Computed properties of Co8Al3C (P422)

Co8Al3C was built from W2B (I4/mcm) by replacing B by Al, then replacing 25% of the Al by C in an ordered pattern, then replacing W by Co.

r2SCAN: meta-GGA DFT (our DFT code), gave the structure
PBEsol: plane-wave DFT (our DFT code), relaxed for itself
PBEsol+SOC: plane-wave DFT (VASP), at the r2SCAN geometry

Computing times, on virtual CPUs of a shared AMD EPYC server
Method | k-points | One run
r2SCAN (our DFT code) | 7×6×6 | 3.3 min on 1 CPU
PBEsol (our DFT code) | 7×6×6 | 1.7 min on 1 CPU
PBEsol+SOC (VASP) | 7×6×6 | not given
rSCAN (VASP) | 7×6×6 | not given
PBEsol+DMFT (w2dynamics) | 8×6×6 | not given
One run is the wall time to compute the 12-atom cell from scratch, at fixed geometry with those k-points, plus any analysis of its bands, orbitals and charges, which differs between methods. DMFT's k-points and times are for primitive cells, which can have fewer atoms, and one run covers its bands and all the iterations of its loop.

A machine-learned potential finds that this structure, once disturbed, distorts and gains at least 210 meV per atom. r2SCAN tends to overstate a metal's moments. The formation energy's elemental references include diamond-cubic C. Bulk Co8Al3C was computed with parallel spins. At its relaxed geometry under PBEsol, the lower of two antiparallel starts ends about 20 meV per magnetic atom higher, and no other order was tried. That test may not hold for r2SCAN, which finds much larger moments.

Tetragonal, P422 (No. 89), with a = 5.287 Å, c = 4.838 Å
C 1b (0, 0, 1/2)
Al 1c (1/2, 1/2, 0), 1a (0, 0, 0), 1d (1/2, 1/2, 1/2)
Co 8p (0.328, 0.142, 0.283)

Property | Method and value
Formation energy (eV/atom) | r2SCAN gives 0.198, PBEsol gives 0.150
Spin moment per atom (μB) | r2SCAN gives 0.93, PBEsol gives 0.68, PBEsol+SOC gives 0.69
Volume per atom (Å³) | r2SCAN gives 11.27, PBEsol gives 10.94
Bulk modulus (GPa) | PBEsol gives 159

It has no band gap in r2SCAN, and the states at the Fermi level are mainly Co d. Dynamical mean-field theory (PBEsol+DMFT in w2dynamics; U = 7.3 eV and J = 0.88 eV on Co d) describes the paramagnet at 600 K. Such results depend on U and J. The paramagnet is a Fermi liquid. It has a mass enhancement of 2.0 and no large unscreened d moment.

At 0 K, r2SCAN finds it unstable, with imaginary vibration at the zone centre (down to 53i cm⁻¹), though PBEsol finds no imaginary vibration at the zone centre. In r2SCAN it is unstable against its elements.